Relaxed structures: Ta3W3C2N4

In Ta3W3C2N4, one N atom in 16 (site 3 of 4) was replaced by O, P or Cl. All runs used one cell of 48 atoms, in which the atoms and the lattice relaxed.

Ta3W3C2N4 (P3m1), relaxed in r2SCAN:
{"group": "P3m1", "cell": {"a": 2.922, "c": 17.145}, "sites": [["C", "1a", 0, 0, 0.0007], ["C", "1a", 0, 0, 0.4947], ["N", "1a", 0, 0, 0.1641], ["N", "1a", 0, 0, 0.3324], ["N", "1a", 0, 0, 0.6694], ["N", "1a", 0, 0, 0.8377], ["Ta", "1b", "1/3", "2/3", 0.249], ["Ta", "1b", "1/3", "2/3", 0.5826], ["Ta", "1b", "1/3", "2/3", 0.7519], ["W", "1b", "1/3", "2/3", 0.082], ["W", "1b", "1/3", "2/3", 0.4163], ["W", "1b", "1/3", "2/3", 0.9192]]}

Ta3W3C2N4 (P3m1), relaxed in PBEsol:
{"group": "P3m1", "cell": {"a": 2.91, "c": 17.066}, "sites": [["C", "1a", 0, 0, 0.505], ["C", "1a", 0, 0, 0.9993], ["N", "1a", 0, 0, 0.1625], ["N", "1a", 0, 0, 0.3307], ["N", "1a", 0, 0, 0.6675], ["N", "1a", 0, 0, 0.8359], ["Ta", "1b", "1/3", "2/3", 0.2481], ["Ta", "1b", "1/3", "2/3", 0.4172], ["Ta", "1b", "1/3", "2/3", 0.7511], ["W", "1b", "1/3", "2/3", 0.081], ["W", "1b", "1/3", "2/3", 0.5839], ["W", "1b", "1/3", "2/3", 0.9178]]}

Ta3W3C2N4 (P3m1), relaxed in r2SCAN+rVV10:
{"group": "P3m1", "cell": {"a": 2.915, "c": 17.12}, "sites": [["C", "1a", 0, 0, 0.5052], ["C", "1a", 0, 0, 0.9993], ["N", "1a", 0, 0, 0.1623], ["N", "1a", 0, 0, 0.3306], ["N", "1a", 0, 0, 0.6675], ["N", "1a", 0, 0, 0.8359], ["Ta", "1b", "1/3", "2/3", 0.2481], ["Ta", "1b", "1/3", "2/3", 0.4174], ["Ta", "1b", "1/3", "2/3", 0.751], ["W", "1b", "1/3", "2/3", 0.0809], ["W", "1b", "1/3", "2/3", 0.5837], ["W", "1b", "1/3", "2/3", 0.918]]}

Ta3W3C2N4 (P3m1), relaxed in HSE06:
{"group": "P3m1", "cell": {"a": 2.911, "c": 17.081}, "sites": [["C", "1a", 0, 0, 0.5054], ["C", "1a", 0, 0, 0.9993], ["N", "1a", 0, 0, 0.162], ["N", "1a", 0, 0, 0.3305], ["N", "1a", 0, 0, 0.6674], ["N", "1a", 0, 0, 0.8362], ["Ta", "1b", "1/3", "2/3", 0.2481], ["Ta", "1b", "1/3", "2/3", 0.4174], ["Ta", "1b", "1/3", "2/3", 0.7511], ["W", "1b", "1/3", "2/3", 0.0809], ["W", "1b", "1/3", "2/3", 0.5838], ["W", "1b", "1/3", "2/3", 0.9179]]}

Ta3W3C2N4 (P3m1), relaxed in HSE12s:
{"group": "P3m1", "cell": {"a": 2.904, "c": 17.044}, "sites": [["C", "1a", 0, 0, 0.5056], ["C", "1a", 0, 0, 0.9993], ["N", "1a", 0, 0, 0.1619], ["N", "1a", 0, 0, 0.3305], ["N", "1a", 0, 0, 0.6673], ["N", "1a", 0, 0, 0.8363], ["Ta", "1b", "1/3", "2/3", 0.2481], ["Ta", "1b", "1/3", "2/3", 0.4174], ["Ta", "1b", "1/3", "2/3", 0.7511], ["W", "1b", "1/3", "2/3", 0.0809], ["W", "1b", "1/3", "2/3", 0.5839], ["W", "1b", "1/3", "2/3", 0.9179]]}

O substituting for N (site 3 of 4) in Ta3W3C2N4 (P3m1), 1 in 16, relaxed in r2SCAN:
{"group": "P3m1", "cell": {"a": 5.845, "c": 17.172}, "sites": [["C", "1a", 0, 0, 0.5054], ["C", "1a", 0, 0, 0.9995], ["C", "3d", 0.0013, 0.5007, 0.5044], ["C", "3d", 0.5, 0.0001, 0.9994], ["N", "1a", 0, 0, 0.1626], ["N", "1a", 0, 0, 0.3305], ["N", "1a", 0, 0, 0.8356], ["N", "3d", 0.0007, 0.5004, 0.8357], ["N", "3d", 0.0009, 0.5004, 0.6677], ["N", "3d", 0.5, 0, 0.1625], ["N", "3d", 0.5, 0.0001, 0.3305], ["O", "1a", 0, 0, 0.6701], ["Ta", "1c", "2/3", "1/3", 0.2479], ["Ta", "1c", "2/3", "1/3", 0.4168], ["Ta", "1c", "2/3", "1/3", 0.7511], ["Ta", "3d", 0.1665, 0.3331, 0.4169], ["Ta", "3d", 0.1666, 0.3333, 0.2479], ["Ta", "3d", 0.1684, 0.3367, 0.7523], ["W", "1c", "2/3", "1/3", 0.0809], ["W", "1c", "2/3", "1/3", 0.5835], ["W", "1c", "2/3", "1/3", 0.9185], ["W", "3d", 0.1666, 0.3331, 0.9185], ["W", "3d", 0.1667, 0.3334, 0.0809], ["W", "3d", 0.1686, 0.3372, 0.5823]]}

O substituting for N (site 3 of 4) in Ta3W3C2N4 (P3m1), 1 in 16, relaxed in PBEsol:
{"group": "P3m1", "cell": {"a": 5.821, "c": 17.091}, "sites": [["C", "1a", 0, 0, 0.5052], ["C", "1a", 0, 0, 0.9995], ["C", "3d", 0.0013, 0.5007, 0.5043], ["C", "3d", 0.5, 0, 0.9995], ["N", "1a", 0, 0, 0.1628], ["N", "1a", 0, 0, 0.3307], ["N", "1a", 0, 0, 0.8355], ["N", "3d", 0.0008, 0.5004, 0.8357], ["N", "3d", 0.0008, 0.5004, 0.6676], ["N", "3d", 0.5, 0, 0.1627], ["N", "3d", 0.5, 0.0001, 0.3307], ["O", "1a", 0, 0, 0.6701], ["Ta", "1c", "2/3", "1/3", 0.2479], ["Ta", "1c", "2/3", "1/3", 0.4167], ["Ta", "1c", "2/3", "1/3", 0.7511], ["Ta", "3d", 0.1665, 0.333, 0.4168], ["Ta", "3d", 0.1666, 0.3333, 0.2479], ["Ta", "3d", 0.1683, 0.3365, 0.7521], ["W", "1c", "2/3", "1/3", 0.0811], ["W", "1c", "2/3", "1/3", 0.5837], ["W", "1c", "2/3", "1/3", 0.9183], ["W", "3d", 0.1666, 0.3331, 0.9183], ["W", "3d", 0.1667, 0.3334, 0.0811], ["W", "3d", 0.1685, 0.3369, 0.5826]]}

O substituting for N (site 3 of 4) in Ta3W3C2N4 (P3m1), 1 in 16, relaxed in r2SCAN+rVV10:
{"group": "P3m1", "cell": {"a": 5.832, "c": 17.145}, "sites": [["C", "1a", 0, 0, 0.5054], ["C", "1a", 0, 0, 0.9995], ["C", "3d", 0.0013, 0.5006, 0.5044], ["C", "3d", 0.5, 0, 0.9994], ["N", "1a", 0, 0, 0.1626], ["N", "1a", 0, 0, 0.3305], ["N", "1a", 0, 0, 0.8356], ["N", "3d", 0.0007, 0.5004, 0.8357], ["N", "3d", 0.0008, 0.5004, 0.6676], ["N", "3d", 0.5, 0, 0.1626], ["N", "3d", 0.5, 0.0001, 0.3306], ["O", "1a", 0, 0, 0.6699], ["Ta", "1c", "2/3", "1/3", 0.248], ["Ta", "1c", "2/3", "1/3", 0.4168], ["Ta", "1c", "2/3", "1/3", 0.7511], ["Ta", "3d", 0.1665, 0.3331, 0.4169], ["Ta", "3d", 0.1666, 0.3333, 0.248], ["Ta", "3d", 0.1683, 0.3366, 0.7522], ["W", "1c", "2/3", "1/3", 0.081], ["W", "1c", "2/3", "1/3", 0.5835], ["W", "1c", "2/3", "1/3", 0.9185], ["W", "3d", 0.1666, 0.3331, 0.9185], ["W", "3d", 0.1667, 0.3334, 0.0809], ["W", "3d", 0.1685, 0.3371, 0.5823]]}

O substituting for N (site 3 of 4) in Ta3W3C2N4 (P3m1), 1 in 16, relaxed in HSE12s:
{"group": "P3m1", "cell": {"a": 5.811, "c": 17.063}, "sites": [["C", "1a", 0, 0, 0.5057], ["C", "1a", 0, 0, 0.9995], ["C", "3d", 0.0014, 0.5007, 0.5048], ["C", "3d", 0.5, 0.0001, 0.9994], ["N", "1a", 0, 0, 0.1622], ["N", "1a", 0, 0, 0.3305], ["N", "1a", 0, 0, 0.8359], ["N", "3d", 0, 0.5, 0.1621], ["N", "3d", 0.0007, 0.5004, 0.836], ["N", "3d", 0.0008, 0.5004, 0.6674], ["N", "3d", 0.5, 0.0001, 0.3305], ["O", "1a", 0, 0, 0.6693], ["Ta", "1c", "2/3", "1/3", 0.2479], ["Ta", "1c", "2/3", "1/3", 0.4168], ["Ta", "1c", "2/3", "1/3", 0.7512], ["Ta", "3d", 0.1666, 0.3331, 0.4169], ["Ta", "3d", 0.1667, 0.3333, 0.2479], ["Ta", "3d", 0.1683, 0.3366, 0.7523], ["W", "1c", "2/3", "1/3", 0.081], ["W", "1c", "2/3", "1/3", 0.5837], ["W", "1c", "2/3", "1/3", 0.9184], ["W", "3d", 0.1665, 0.3331, 0.9184], ["W", "3d", 0.1667, 0.3334, 0.0809], ["W", "3d", 0.1686, 0.3372, 0.5826]]}

P substituting for N (site 3 of 4) in Ta3W3C2N4 (P3m1), 1 in 16, relaxed in r2SCAN:
{"group": "P3m1", "cell": {"a": 5.881, "c": 17.254}, "sites": [["C", "1a", 0, 0, 0.0012], ["C", "1a", 0, 0, 0.5022], ["C", "3d", 0.5, 0.0001, 0.0008], ["C", "3d", 0.5022, 0.0043, 0.5021], ["N", "1a", 0, 0, 0.1624], ["N", "1a", 0, 0, 0.3291], ["N", "1a", 0, 0, 0.84], ["N", "3d", 0, 0.5, 0.1624], ["N", "3d", 0.0042, 0.5021, 0.6679], ["N", "3d", 0.5001, 0.0002, 0.3291], ["N", "3d", 0.5018, 0.0037, 0.8391], ["P", "1a", 0, 0, 0.6657], ["Ta", "1c", "2/3", "1/3", 0.2474], ["Ta", "1c", "2/3", "1/3", 0.4155], ["Ta", "1c", "2/3", "1/3", 0.7512], ["Ta", "3d", 0.1662, 0.3325, 0.4154], ["Ta", "3d", 0.1667, 0.3334, 0.2475], ["Ta", "3d", 0.1723, 0.3446, 0.7549], ["W", "1c", "2/3", "1/3", 0.0815], ["W", "1c", "2/3", "1/3", 0.5823], ["W", "1c", "2/3", "1/3", 0.9196], ["W", "3d", 0.1662, 0.3324, 0.9202], ["W", "3d", 0.1667, 0.3334, 0.0816], ["W", "3d", 0.1727, 0.3455, 0.5797]]}

P substituting for N (site 3 of 4) in Ta3W3C2N4 (P3m1), 1 in 16, relaxed in PBEsol:
{"group": "P3m1", "cell": {"a": 5.855, "c": 17.178}, "sites": [["C", "1a", 0, 0, 0.0012], ["C", "1a", 0, 0, 0.5021], ["C", "3d", 0.5, 0.0001, 0.0008], ["C", "3d", 0.5023, 0.0045, 0.5017], ["N", "1a", 0, 0, 0.1626], ["N", "1a", 0, 0, 0.3293], ["N", "1a", 0, 0, 0.8397], ["N", "3d", 0, 0.5, 0.1626], ["N", "3d", 0.0041, 0.502, 0.6678], ["N", "3d", 0.5001, 0.0001, 0.3293], ["N", "3d", 0.5019, 0.0038, 0.8391], ["P", "1a", 0, 0, 0.6658], ["Ta", "1c", "2/3", "1/3", 0.2473], ["Ta", "1c", "2/3", "1/3", 0.4151], ["Ta", "1c", "2/3", "1/3", 0.7513], ["Ta", "3d", 0.1662, 0.3325, 0.4151], ["Ta", "3d", 0.1667, 0.3334, 0.2474], ["Ta", "3d", 0.1725, 0.3449, 0.7551], ["W", "1c", "2/3", "1/3", 0.0818], ["W", "1c", "2/3", "1/3", 0.5826], ["W", "1c", "2/3", "1/3", 0.9196], ["W", "3d", 0.1662, 0.3325, 0.92], ["W", "3d", 0.1667, 0.3334, 0.0818], ["W", "3d", 0.173, 0.3461, 0.5797]]}

P substituting for N (site 3 of 4) in Ta3W3C2N4 (P3m1), 1 in 16, relaxed in r2SCAN+rVV10:
{"group": "P3m1", "cell": {"a": 5.868, "c": 17.229}, "sites": [["C", "1a", 0, 0, 0.0012], ["C", "1a", 0, 0, 0.5022], ["C", "3d", 0.5, 0.0001, 0.0008], ["C", "3d", 0.5022, 0.0044, 0.502], ["N", "1a", 0, 0, 0.1625], ["N", "1a", 0, 0, 0.3292], ["N", "1a", 0, 0, 0.8399], ["N", "3d", 0, 0.5, 0.1624], ["N", "3d", 0.0042, 0.5021, 0.6679], ["N", "3d", 0.5001, 0.0002, 0.3291], ["N", "3d", 0.5019, 0.0037, 0.8391], ["P", "1a", 0, 0, 0.6657], ["Ta", "1c", "2/3", "1/3", 0.2474], ["Ta", "1c", "2/3", "1/3", 0.4154], ["Ta", "1c", "2/3", "1/3", 0.7512], ["Ta", "3d", 0.1662, 0.3325, 0.4153], ["Ta", "3d", 0.1667, 0.3334, 0.2475], ["Ta", "3d", 0.1723, 0.3446, 0.7549], ["W", "1c", "2/3", "1/3", 0.0816], ["W", "1c", "2/3", "1/3", 0.5824], ["W", "1c", "2/3", "1/3", 0.9196], ["W", "3d", 0.1662, 0.3325, 0.9201], ["W", "3d", 0.1667, 0.3334, 0.0817], ["W", "3d", 0.1728, 0.3455, 0.5797]]}

P substituting for N (site 3 of 4) in Ta3W3C2N4 (P3m1), 1 in 16, relaxed in HSE06:
{"group": "P3m1", "cell": {"a": 5.858, "c": 17.19}, "sites": [["C", "1a", 0, 0, 0.0012], ["C", "1a", 0, 0, 0.5026], ["C", "3d", 0.5, 0.0001, 0.0007], ["C", "3d", 0.5022, 0.0043, 0.5023], ["N", "1a", 0, 0, 0.1621], ["N", "1a", 0, 0, 0.3291], ["N", "1a", 0, 0, 0.8402], ["N", "3d", 0.0044, 0.5022, 0.6677], ["N", "3d", 0.5, 0, 0.162], ["N", "3d", 0.5001, 0.0002, 0.3291], ["N", "3d", 0.5018, 0.0037, 0.8393], ["P", "1a", 0, 0, 0.6657], ["Ta", "1c", "2/3", "1/3", 0.2474], ["Ta", "1c", "2/3", "1/3", 0.4155], ["Ta", "1c", "2/3", "1/3", 0.7513], ["Ta", "3d", 0.1663, 0.3325, 0.4154], ["Ta", "3d", 0.1667, 0.3334, 0.2475], ["Ta", "3d", 0.1723, 0.3446, 0.7549], ["W", "1c", "2/3", "1/3", 0.0816], ["W", "1c", "2/3", "1/3", 0.5824], ["W", "1c", "2/3", "1/3", 0.9195], ["W", "3d", 0.1662, 0.3325, 0.92], ["W", "3d", 0.1667, 0.3333, 0.0817], ["W", "3d", 0.1728, 0.3455, 0.5798]]}

P substituting for N (site 3 of 4) in Ta3W3C2N4 (P3m1), 1 in 16, relaxed in HSE12s:
{"group": "P3m1", "cell": {"a": 5.846, "c": 17.153}, "sites": [["C", "1a", 0, 0, 0.0012], ["C", "1a", 0, 0, 0.5028], ["C", "3d", 0.5, 0.0001, 0.0007], ["C", "3d", 0.5022, 0.0043, 0.5024], ["N", "1a", 0, 0, 0.162], ["N", "1a", 0, 0, 0.329], ["N", "1a", 0, 0, 0.8402], ["N", "3d", 0.0045, 0.5022, 0.6676], ["N", "3d", 0.5, 0, 0.162], ["N", "3d", 0.5001, 0.0002, 0.329], ["N", "3d", 0.5018, 0.0037, 0.8394], ["P", "1a", 0, 0, 0.6657], ["Ta", "1c", "2/3", "1/3", 0.2474], ["Ta", "1c", "2/3", "1/3", 0.4155], ["Ta", "1c", "2/3", "1/3", 0.7512], ["Ta", "3d", 0.1663, 0.3325, 0.4154], ["Ta", "3d", 0.1667, 0.3334, 0.2474], ["Ta", "3d", 0.1723, 0.3446, 0.7549], ["W", "1c", "2/3", "1/3", 0.0816], ["W", "1c", "2/3", "1/3", 0.5825], ["W", "1c", "2/3", "1/3", 0.9195], ["W", "3d", 0.1663, 0.3325, 0.92], ["W", "3d", 0.1667, 0.3333, 0.0817], ["W", "3d", 0.1728, 0.3456, 0.5799]]}

Cl substituting for N (site 3 of 4) in Ta3W3C2N4 (P3m1), 1 in 16, relaxed in r2SCAN:
{"group": "P3m1", "cell": {"a": 5.873, "c": 17.273}, "sites": [["C", "1a", 0, 0, 0.001], ["C", "1a", 0, 0, 0.5027], ["C", "3d", 0.5001, 0.0001, 0.0008], ["C", "3d", 0.5013, 0.0026, 0.5018], ["Cl", "1a", 0, 0, 0.6669], ["N", "1a", 0, 0, 0.1629], ["N", "1a", 0, 0, 0.3294], ["N", "1a", 0, 0, 0.8387], ["N", "3d", 0, 0.5, 0.1628], ["N", "3d", 0.0036, 0.5018, 0.6682], ["N", "3d", 0.5001, 0.0002, 0.3294], ["N", "3d", 0.501, 0.002, 0.8383], ["Ta", "1c", "2/3", "1/3", 0.2473], ["Ta", "1c", "2/3", "1/3", 0.4152], ["Ta", "1c", "2/3", "1/3", 0.7519], ["Ta", "3d", 0.1663, 0.3326, 0.4152], ["Ta", "3d", 0.1666, 0.3333, 0.2474], ["Ta", "3d", 0.1725, 0.345, 0.7555], ["W", "1c", "2/3", "1/3", 0.0816], ["W", "1c", "2/3", "1/3", 0.5822], ["W", "1c", "2/3", "1/3", 0.9201], ["W", "3d", 0.1663, 0.3325, 0.9205], ["W", "3d", 0.1667, 0.3334, 0.0815], ["W", "3d", 0.1725, 0.3451, 0.5788]]}

Cl substituting for N (site 3 of 4) in Ta3W3C2N4 (P3m1), 1 in 16, relaxed in PBEsol:
{"group": "P3m1", "cell": {"a": 5.847, "c": 17.193}, "sites": [["C", "1a", 0, 0, 0.001], ["C", "1a", 0, 0, 0.5026], ["C", "3d", 0.5, 0.0001, 0.0008], ["C", "3d", 0.5015, 0.0029, 0.5016], ["Cl", "1a", 0, 0, 0.6668], ["N", "1a", 0, 0, 0.1631], ["N", "1a", 0, 0, 0.3296], ["N", "1a", 0, 0, 0.8386], ["N", "3d", 0, 0.5, 0.163], ["N", "3d", 0.0033, 0.5016, 0.668], ["N", "3d", 0.5001, 0.0001, 0.3295], ["N", "3d", 0.5011, 0.0022, 0.8382], ["Ta", "1c", "2/3", "1/3", 0.2473], ["Ta", "1c", "2/3", "1/3", 0.415], ["Ta", "1c", "2/3", "1/3", 0.7518], ["Ta", "3d", 0.1663, 0.3326, 0.4151], ["Ta", "3d", 0.1666, 0.3333, 0.2474], ["Ta", "3d", 0.1723, 0.3447, 0.7554], ["W", "1c", "2/3", "1/3", 0.0818], ["W", "1c", "2/3", "1/3", 0.5825], ["W", "1c", "2/3", "1/3", 0.9198], ["W", "3d", 0.1664, 0.3327, 0.9202], ["W", "3d", 0.1667, 0.3335, 0.0817], ["W", "3d", 0.1725, 0.3451, 0.5791]]}

Cl substituting for N (site 3 of 4) in Ta3W3C2N4 (P3m1), 1 in 16, relaxed in r2SCAN+rVV10:
{"group": "P3m1", "cell": {"a": 5.86, "c": 17.247}, "sites": [["C", "1a", 0, 0, 0.001], ["C", "1a", 0, 0, 0.5027], ["C", "3d", 0.5001, 0.0001, 0.0008], ["C", "3d", 0.5013, 0.0026, 0.5017], ["Cl", "1a", 0, 0, 0.6669], ["N", "1a", 0, 0, 0.1629], ["N", "1a", 0, 0, 0.3294], ["N", "1a", 0, 0, 0.8387], ["N", "3d", 0, 0.5, 0.1628], ["N", "3d", 0.0036, 0.5018, 0.6681], ["N", "3d", 0.5001, 0.0002, 0.3294], ["N", "3d", 0.5011, 0.0021, 0.8383], ["Ta", "1c", "2/3", "1/3", 0.2473], ["Ta", "1c", "2/3", "1/3", 0.4152], ["Ta", "1c", "2/3", "1/3", 0.7519], ["Ta", "3d", 0.1663, 0.3326, 0.4152], ["Ta", "3d", 0.1666, 0.3333, 0.2474], ["Ta", "3d", 0.1725, 0.345, 0.7555], ["W", "1c", "2/3", "1/3", 0.0817], ["W", "1c", "2/3", "1/3", 0.5823], ["W", "1c", "2/3", "1/3", 0.92], ["W", "3d", 0.1663, 0.3326, 0.9204], ["W", "3d", 0.1667, 0.3334, 0.0816], ["W", "3d", 0.1725, 0.3451, 0.5789]]}

Cl substituting for N (site 3 of 4) in Ta3W3C2N4 (P3m1), 1 in 16, relaxed in HSE06:
{"group": "P3m1", "cell": {"a": 5.853, "c": 17.193}, "sites": [["C", "1a", 0, 0, 0.0008], ["C", "1a", 0, 0, 0.5032], ["C", "3d", 0.5001, 0.0001, 0.0006], ["C", "3d", 0.5013, 0.0026, 0.5021], ["Cl", "1a", 0, 0, 0.667], ["N", "1a", 0, 0, 0.1625], ["N", "1a", 0, 0, 0.3294], ["N", "1a", 0, 0, 0.8387], ["N", "3d", 0, 0.5, 0.1625], ["N", "3d", 0.0041, 0.5021, 0.668], ["N", "3d", 0.5001, 0.0002, 0.3294], ["N", "3d", 0.5011, 0.0021, 0.8383], ["Ta", "1c", "2/3", "1/3", 0.2473], ["Ta", "1c", "2/3", "1/3", 0.4153], ["Ta", "1c", "2/3", "1/3", 0.7519], ["Ta", "3d", 0.1663, 0.3327, 0.4153], ["Ta", "3d", 0.1666, 0.3333, 0.2473], ["Ta", "3d", 0.1723, 0.3446, 0.7554], ["W", "1c", "2/3", "1/3", 0.0816], ["W", "1c", "2/3", "1/3", 0.5824], ["W", "1c", "2/3", "1/3", 0.9198], ["W", "3d", 0.1662, 0.3324, 0.9203], ["W", "3d", 0.1668, 0.3336, 0.0815], ["W", "3d", 0.1723, 0.3446, 0.5792]]}

Cl substituting for N (site 3 of 4) in Ta3W3C2N4 (P3m1), 1 in 16, relaxed in HSE12s:
{"group": "P3m1", "cell": {"a": 5.84, "c": 17.158}, "sites": [["C", "1a", 0, 0, 0.0008], ["C", "1a", 0, 0, 0.5032], ["C", "3d", 0.5001, 0.0001, 0.0007], ["C", "3d", 0.5012, 0.0024, 0.5022], ["Cl", "1a", 0, 0, 0.667], ["N", "1a", 0, 0, 0.1625], ["N", "1a", 0, 0, 0.3293], ["N", "1a", 0, 0, 0.8388], ["N", "3d", 0, 0.5, 0.1624], ["N", "3d", 0.0041, 0.5021, 0.6679], ["N", "3d", 0.5001, 0.0002, 0.3294], ["N", "3d", 0.5011, 0.0021, 0.8384], ["Ta", "1c", "2/3", "1/3", 0.2473], ["Ta", "1c", "2/3", "1/3", 0.4153], ["Ta", "1c", "2/3", "1/3", 0.7519], ["Ta", "3d", 0.1663, 0.3327, 0.4152], ["Ta", "3d", 0.1666, 0.3333, 0.2473], ["Ta", "3d", 0.1722, 0.3445, 0.7555], ["W", "1c", "2/3", "1/3", 0.0816], ["W", "1c", "2/3", "1/3", 0.5824], ["W", "1c", "2/3", "1/3", 0.9198], ["W", "3d", 0.1662, 0.3325, 0.9203], ["W", "3d", 0.1668, 0.3335, 0.0815], ["W", "3d", 0.1722, 0.3444, 0.5792]]}
